Relaxed structures: Sr3V2O7

The amount of N in Sr3V2O7 was varied, by putting it in place of one O atom (site 3 of 3) in cells of 24 and 12 atoms. In each cell the atoms and the lattice relaxed.

N substituting for O (site 3 of 3) in Sr3V2O7 (I4/mmm), 7.14% N, relaxed in PBEsol (VASP):
{"group": "Cmmm", "cell": {"a": 5.369, "b": 20.227, "c": 5.368}, "sites": [["N", "2a", 0, 0, 0], ["O", "2c", 0, 0.5, 0.5], ["O", "4i", 0, 0.1934, 0], ["O", "4j", 0, 0.308, 0.5], ["O", "16r", 0.2487, 0.4049, 0.2515], ["Sr", "2b", 0, 0.5, 0], ["Sr", "2d", 0, 0, 0.5], ["Sr", "4i", 0, 0.3144, 0], ["Sr", "4j", 0, 0.1847, 0.5], ["V", "4i", 0, 0.0911, 0], ["V", "4j", 0, 0.4038, 0.5]]}

N substituting for O (site 3 of 3) in Sr3V2O7 (I4/mmm), 14.3% N, spin-polarized, relaxed in PBEsol (VASP):
{"group": "I4/mmm", "cell": {"a": 3.812, "c": 20.125}, "sites": [["N", "2a", 0, 0, 0], ["O", "4e", 0, 0, 0.1922], ["O", "8g", 0, 0.5, 0.0954], ["Sr", "2b", 0, 0, 0.5], ["Sr", "4e", 0, 0, 0.3149], ["V", "4e", 0, 0, 0.0922]]}
